Orthorhombic SrNi2P2 from first principles

The starting structure is Materials Project mp-29167.

Method
VASP relaxed the atoms and the lattice in PBE, with PBE PAW potentials (P, Ni_pv, Sr_sv), a 520 eV cutoff, Gaussian smearing of 0.1 eV and 7×7×7 k-points along the computed cell's own vectors. The spins are collinear and spin–orbit coupling is left out, so no moment has an orbital part. An atom's moment is the part within a sphere round it, so the atoms' moments needn't add up to the cell's.

Computing times, on virtual CPUs of a shared Intel Xeon server
Method | k-points | Work | Runs | Total CPU time
PBE (VASP) | 7×7×7 | 1 cell of 15 atoms, relaxed | 7 | 7.1 h
A total includes any relaxation, mostly from another method's geometry, and further runs for band edges, spin states, other properties or references, whose cells and meshes can differ.

The PBE formation energy is against the pure elements, each relaxed by the same method, and has no fitted corrections. In a test on known compounds, such values lay typically 0.05 eV per atom from measured enthalpies, and over 0.18 in one case of ten. It doesn't show whether the crystal is stable against other compounds.

Results
Property | Method and value
Net spin moment of the 15-atom cell | PBE gives 0.00 μB
Formation energy | PBE gives −0.795 eV/atom
Volume | PBE gives 16.48 Å³ per atom

In PBE the state given has no atom with a moment of 0.1 μB or more, and no gap or one of under 0.1 eV. Its spins started with sizes of 1.5 μB on Ni. The crystal was first relaxed from a start with parallel spins, and two other patterns of signs were then tried at that geometry. Both ended with much the same moments as the first. An order that wasn't tried may lie lower. The relaxation kept the symmetry of the atoms and their starting spins. Any distortions of under 0.02 Å were then averaged out.

Structure
The crystal is orthorhombic (Immm). Its 15-atom cell in JSON:
{"lattice_angstrom": [[3.9358, 0.0, 0.0], [-1.9679, 5.3012, 5.9226], [1.9679, -5.3012, 5.9226]], "species": ["P", "P", "P", "P", "P", "P", "Ni", "Ni", "Ni", "Ni", "Ni", "Ni", "Sr", "Sr", "Sr"], "fractional": [[0.66, 0.3243, 0.0043], [0.34, 0.6757, 0.9957], [0.66, 0.9957, 0.6757], [0.3825, 0.3825, 0.6175], [0.34, 0.0043, 0.3243], [0.6175, 0.6175, 0.3825], [0.7386, 0.5825, 0.1053], [0.7714, 0.2714, 0.7286], [0.2286, 0.7286, 0.2714], [0.2614, 0.1053, 0.5825], [0.2614, 0.4175, 0.8947], [0.7386, 0.8947, 0.4175], [0.0, 0.3161, 0.3161], [0.0, 0.6839, 0.6839], [0.0, 0.0, 0.0]]}

Spin moments in μB, in the same order of atoms:
PBE: 0.00 0.00 0.00 0.00 0.00 0.00 0.00 0.00 0.00 0.00 0.00 0.00 0.00 0.00 0.00

Experiment
The measured lattice constant a is 3.951 Å (Huhnt et al., 1997), while PBE gives 3.936 Å. The measured lattice constant b is 10.432 Å (Huhnt et al., 1997), while PBE gives 10.602 Å. The measured lattice constant c is 11.853 Å (Huhnt et al., 1997), while PBE gives 11.845 Å.